Relaxed structures: Hf2Ti2NbN5

In Hf2Ti2NbN5, every Ti atom was replaced by Zr or W. Each began in the structure of Hf2Ti2NbN5, and the atoms and the lattice relaxed within its symmetry.

Hf2W2NbN5 (Cm), held on the lattice of Hf2Ti2NbN5, relaxed in PBEsol (VASP):
{"group": "Cm", "cell": {"a": 9.767, "b": 4.366, "c": 6.911, "beta": 134.9}, "sites": [["Hf", "2a", 0.1029, 0.5, 0.3953], ["Hf", "2a", 0.4134, 0, 0.6229], ["N", "2a", 0.0913, 0, 0.3904], ["N", "2a", 0.217, 0.5, 0.8053], ["N", "2a", 0.3146, 0, 0.2254], ["N", "2a", 0.3918, 0.5, 0.5796], ["N", "2a", 0.4835, 0, 0.9937], ["Nb", "2a", 0.1915, 0, 0.8172], ["W", "2a", 0.0142, 0, 0.9973], ["W", "2a", 0.2797, 0.5, 0.1728]]}
